Relaxed structures: VHfS3Se

In VHfS3Se, every V atom was replaced by Ti, Ta or W. Each began in the structure of VHfS3Se, and the atoms and the lattice relaxed within its symmetry.

VHfS3Se (P3m1), spin-polarized, relaxed in r2SCAN+rVV10 (our DFT code):
{"group": "P3m1", "cell": {"a": 3.508, "c": 11.778}, "sites": [["Hf", "1b", "1/3", "2/3", 0.9954], ["S", "1a", 0, 0, 0.8688], ["S", "1c", "2/3", "1/3", 0.1221], ["S", "1c", "2/3", "1/3", 0.6196], ["Se", "1a", 0, 0, 0.3809], ["V", "1b", "1/3", "2/3", 0.5132]]}

VHfS3Se (P3m1), spin-polarized, relaxed in vdW-DF-cx (VASP):
{"group": "P3m1", "cell": {"a": 3.458, "c": 11.552}, "sites": [["Hf", "1b", "1/3", "2/3", 0.9955], ["S", "1a", 0, 0, 0.8641], ["S", "1c", "2/3", "1/3", 0.1272], ["S", "1c", "2/3", "1/3", 0.6235], ["Se", "1a", 0, 0, 0.377], ["V", "1b", "1/3", "2/3", 0.5127]]}

TiHfS3Se (P3m1), relaxed in r2SCAN+rVV10 (our DFT code):
{"group": "P3m1", "cell": {"a": 3.562, "c": 11.816}, "sites": [["Hf", "1b", "1/3", "2/3", 0.9965], ["S", "1a", 0, 0, 0.8722], ["S", "1c", "2/3", "1/3", 0.1208], ["S", "1c", "2/3", "1/3", 0.6204], ["Se", "1a", 0, 0, 0.3791], ["Ti", "1b", "1/3", "2/3", 0.511]]}

TiHfS3Se (P3m1), relaxed in rVV10 (our DFT code):
{"group": "P3m1", "cell": {"a": 3.596, "c": 11.79}, "sites": [["Hf", "1b", "1/3", "2/3", 0.9962], ["S", "1a", 0, 0, 0.87], ["S", "1c", "2/3", "1/3", 0.1224], ["S", "1c", "2/3", "1/3", 0.6224], ["Se", "1a", 0, 0, 0.3766], ["Ti", "1b", "1/3", "2/3", 0.5124]]}

TiHfS3Se (P3m1), relaxed in vdW-DF-cx (VASP):
{"group": "P3m1", "cell": {"a": 3.517, "c": 11.637}, "sites": [["Hf", "1b", "1/3", "2/3", 0.9965], ["S", "1a", 0, 0, 0.8683], ["S", "1c", "2/3", "1/3", 0.1248], ["S", "1c", "2/3", "1/3", 0.6243], ["Se", "1a", 0, 0, 0.3746], ["Ti", "1b", "1/3", "2/3", 0.5115]]}

TaHfS3Se (P3m1), relaxed in r2SCAN+rVV10 (our DFT code):
{"group": "P3m1", "cell": {"a": 3.53, "c": 11.984}, "sites": [["Hf", "1b", "1/3", "2/3", 0.9967], ["S", "1a", 0, 0, 0.873], ["S", "1c", "2/3", "1/3", 0.1208], ["S", "1c", "2/3", "1/3", 0.6279], ["Se", "1a", 0, 0, 0.3728], ["Ta", "1b", "1/3", "2/3", 0.5088]]}

TaHfS3Se (P3m1), relaxed in rVV10 (our DFT code):
{"group": "P3m1", "cell": {"a": 3.57, "c": 11.961}, "sites": [["Hf", "1b", "1/3", "2/3", 0.9966], ["S", "1a", 0, 0, 0.8713], ["S", "1c", "2/3", "1/3", 0.1225], ["S", "1c", "2/3", "1/3", 0.6302], ["Se", "1a", 0, 0, 0.3701], ["Ta", "1b", "1/3", "2/3", 0.5093]]}

TaHfS3Se (P3m1), relaxed in vdW-DF-cx (VASP):
{"group": "P3m1", "cell": {"a": 3.49, "c": 11.808}, "sites": [["Hf", "1b", "1/3", "2/3", 0.997], ["S", "1a", 0, 0, 0.8695], ["S", "1c", "2/3", "1/3", 0.125], ["S", "1c", "2/3", "1/3", 0.632], ["Se", "1a", 0, 0, 0.3679], ["Ta", "1b", "1/3", "2/3", 0.5087]]}

WHfS3Se (P3m1), unstable to distortion according to a learned potential, relaxed in r2SCAN+rVV10 (our DFT code):
{"group": "P3m1", "cell": {"a": 3.474, "c": 11.898}, "sites": [["Hf", "1b", "1/3", "2/3", 0.9959], ["S", "1a", 0, 0, 0.8692], ["S", "1c", "2/3", "1/3", 0.1229], ["S", "1c", "2/3", "1/3", 0.627], ["Se", "1a", 0, 0, 0.3747], ["W", "1b", "1/3", "2/3", 0.5102]]}

WHfS3Se (P3m1), unstable to distortion according to a learned potential, relaxed in rVV10 (our DFT code):
{"group": "P3m1", "cell": {"a": 3.519, "c": 11.885}, "sites": [["Hf", "1b", "1/3", "2/3", 0.9959], ["S", "1a", 0, 0, 0.8679], ["S", "1c", "2/3", "1/3", 0.1246], ["S", "1c", "2/3", "1/3", 0.6291], ["Se", "1a", 0, 0, 0.3719], ["W", "1b", "1/3", "2/3", 0.5106]]}

WHfS3Se (P3m1), unstable to distortion according to a learned potential, relaxed in vdW-DF-cx (VASP):
{"group": "P3m1", "cell": {"a": 3.428, "c": 11.698}, "sites": [["Hf", "1b", "1/3", "2/3", 0.9963], ["S", "1a", 0, 0, 0.8652], ["S", "1c", "2/3", "1/3", 0.128], ["S", "1c", "2/3", "1/3", 0.6316], ["Se", "1a", 0, 0, 0.369], ["W", "1b", "1/3", "2/3", 0.5099]]}

TaHfS3Se (P3m1), held on the lattice of VHfS3Se, relaxed in r2SCAN+rVV10 (our DFT code):
{"group": "P3m1", "cell": {"a": 3.508, "c": 11.777}, "sites": [["Hf", "1b", "1/3", "2/3", 0.9967], ["S", "1a", 0, 0, 0.8704], ["S", "1c", "2/3", "1/3", 0.1236], ["S", "1c", "2/3", "1/3", 0.6305], ["Se", "1a", 0, 0, 0.37], ["Ta", "1b", "1/3", "2/3", 0.5088]]}

TaHfS3Se (P3m1), held on the lattice of VHfS3Se, relaxed in rVV10 (our DFT code):
{"group": "P3m1", "cell": {"a": 3.542, "c": 11.743}, "sites": [["Hf", "1b", "1/3", "2/3", 0.9966], ["S", "1a", 0, 0, 0.8684], ["S", "1c", "2/3", "1/3", 0.1254], ["S", "1c", "2/3", "1/3", 0.6331], ["Se", "1a", 0, 0, 0.3671], ["Ta", "1b", "1/3", "2/3", 0.5094]]}

TaHfS3Se (P3m1), held on the lattice of VHfS3Se, relaxed in vdW-DF-cx (VASP):
{"group": "P3m1", "cell": {"a": 3.458, "c": 11.553}, "sites": [["Hf", "1b", "1/3", "2/3", 0.997], ["S", "1a", 0, 0, 0.8659], ["S", "1c", "2/3", "1/3", 0.1286], ["S", "1c", "2/3", "1/3", 0.6356], ["Se", "1a", 0, 0, 0.3642], ["Ta", "1b", "1/3", "2/3", 0.5087]]}
